Relaxed structures: SnSiGe2

In SnSiGe2, every Sn atom was replaced by Zr, Ta or Pb. Each began in the structure of SnSiGe2, and the atoms and the lattice relaxed within its symmetry.

SnSiGe2 (P-4m2), relaxed in r2SCAN (VASP):
{"group": "P-4m2", "cell": {"a": 4.111, "c": 23.444}, "sites": [["Ge", "1a", 0, 0, 0], ["Ge", "1d", 0, 0, 0.5], ["Ge", "2e", 0, 0, 0.2495], ["Ge", "2f", 0.5, 0.5, 0.1366], ["Ge", "2f", 0.5, 0.5, 0.3865], ["Si", "2g", 0, 0.5, 0.193], ["Si", "2g", 0, 0.5, 0.4428], ["Sn", "2g", 0, 0.5, 0.682], ["Sn", "2g", 0, 0.5, 0.9321]]}

SnSiGe2 (P-4m2), relaxed in PBEsol (GPAW):
{"group": "P-4m2", "cell": {"a": 4.113, "c": 23.387}, "sites": [["Ge", "1a", 0, 0, 0], ["Ge", "1d", 0, 0, 0.5], ["Ge", "2e", 0, 0, 0.2497], ["Ge", "2f", 0.5, 0.5, 0.1364], ["Ge", "2f", 0.5, 0.5, 0.3864], ["Si", "2g", 0, 0.5, 0.193], ["Si", "2g", 0, 0.5, 0.4428], ["Sn", "2g", 0, 0.5, 0.682], ["Sn", "2g", 0, 0.5, 0.9322]]}

ZrSiGe2 (P-4m2), unstable to distortion according to a learned potential, relaxed in r2SCAN (VASP):
{"group": "P-4m2", "cell": {"a": 4.028, "c": 24.68}, "sites": [["Ge", "1a", 0, 0, 0], ["Ge", "1d", 0, 0, 0.5], ["Ge", "2e", 0, 0, 0.2493], ["Ge", "2f", 0.5, 0.5, 0.1388], ["Ge", "2f", 0.5, 0.5, 0.3903], ["Si", "2g", 0, 0.5, 0.1939], ["Si", "2g", 0, 0.5, 0.4445], ["Zr", "2g", 0, 0.5, 0.6804], ["Zr", "2g", 0, 0.5, 0.9327]]}

ZrSiGe2 (P-4m2), unstable to distortion according to a learned potential, relaxed in PBEsol (GPAW):
{"group": "P-4m2", "cell": {"a": 3.934, "c": 25.297}, "sites": [["Ge", "1a", 0, 0, 0], ["Ge", "1d", 0, 0, 0.5], ["Ge", "2e", 0, 0, 0.249], ["Ge", "2f", 0.5, 0.5, 0.1384], ["Ge", "2f", 0.5, 0.5, 0.3901], ["Si", "2g", 0, 0.5, 0.1934], ["Si", "2g", 0, 0.5, 0.4446], ["Zr", "2g", 0, 0.5, 0.6808], ["Zr", "2g", 0, 0.5, 0.9328]]}

TaSiGe2 (P-4m2), unstable to distortion according to a learned potential, relaxed in r2SCAN (VASP):
{"group": "P-4m2", "cell": {"a": 3.924, "c": 24.083}, "sites": [["Ge", "1a", 0, 0, 0], ["Ge", "1d", 0, 0, 0.5], ["Ge", "2e", 0, 0, 0.2496], ["Ge", "2f", 0.5, 0.5, 0.1325], ["Ge", "2f", 0.5, 0.5, 0.3842], ["Si", "2g", 0, 0.5, 0.1901], ["Si", "2g", 0, 0.5, 0.4422], ["Ta", "2g", 0, 0.5, 0.6837], ["Ta", "2g", 0, 0.5, 0.9358]]}

TaSiGe2 (P-4m2), unstable to distortion according to a learned potential, relaxed in PBEsol (GPAW):
{"group": "P-4m2", "cell": {"a": 3.897, "c": 24.242}, "sites": [["Ge", "1a", 0, 0, 0], ["Ge", "1d", 0, 0, 0.5], ["Ge", "2e", 0, 0, 0.2497], ["Ge", "2f", 0.5, 0.5, 0.1323], ["Ge", "2f", 0.5, 0.5, 0.3838], ["Si", "2g", 0, 0.5, 0.1903], ["Si", "2g", 0, 0.5, 0.4421], ["Ta", "2g", 0, 0.5, 0.6838], ["Ta", "2g", 0, 0.5, 0.9356]]}

PbSiGe2 (P-4m2), relaxed in r2SCAN (VASP):
{"group": "P-4m2", "cell": {"a": 4.158, "c": 24.096}, "sites": [["Ge", "1a", 0, 0, 0], ["Ge", "1d", 0, 0, 0.5], ["Ge", "2e", 0, 0, 0.2499], ["Ge", "2f", 0.5, 0.5, 0.141], ["Ge", "2f", 0.5, 0.5, 0.3906], ["Pb", "2g", 0, 0.5, 0.6797], ["Pb", "2g", 0, 0.5, 0.93], ["Si", "2g", 0, 0.5, 0.1954], ["Si", "2g", 0, 0.5, 0.4448]]}

PbSiGe2 (P-4m2), relaxed in PBEsol (GPAW):
{"group": "P-4m2", "cell": {"a": 4.157, "c": 24.004}, "sites": [["Ge", "1a", 0, 0, 0], ["Ge", "1d", 0, 0, 0.5], ["Ge", "2e", 0, 0, 0.2503], ["Ge", "2f", 0.5, 0.5, 0.1409], ["Ge", "2f", 0.5, 0.5, 0.3905], ["Pb", "2g", 0, 0.5, 0.6797], ["Pb", "2g", 0, 0.5, 0.9301], ["Si", "2g", 0, 0.5, 0.1955], ["Si", "2g", 0, 0.5, 0.4448]]}

PbSiGe2 (P-4m2), held on the lattice of SnSiGe2, relaxed in r2SCAN (VASP):
{"group": "P-4m2", "cell": {"a": 4.115, "c": 23.388}, "sites": [["Ge", "1a", 0, 0, 0], ["Ge", "1d", 0, 0, 0.5], ["Ge", "2e", 0, 0, 0.2496], ["Ge", "2f", 0.5, 0.5, 0.141], ["Ge", "2f", 0.5, 0.5, 0.3908], ["Pb", "2g", 0, 0.5, 0.6798], ["Pb", "2g", 0, 0.5, 0.93], ["Si", "2g", 0, 0.5, 0.1953], ["Si", "2g", 0, 0.5, 0.4448]]}

PbSiGe2 (P-4m2), held on the lattice of SnSiGe2, relaxed in PBEsol (GPAW):
{"group": "P-4m2", "cell": {"a": 4.119, "c": 23.309}, "sites": [["Ge", "1a", 0, 0, 0], ["Ge", "1d", 0, 0, 0.5], ["Ge", "2e", 0, 0, 0.25], ["Ge", "2f", 0.5, 0.5, 0.141], ["Ge", "2f", 0.5, 0.5, 0.3907], ["Pb", "2g", 0, 0.5, 0.6796], ["Pb", "2g", 0, 0.5, 0.93], ["Si", "2g", 0, 0.5, 0.1955], ["Si", "2g", 0, 0.5, 0.4448]]}
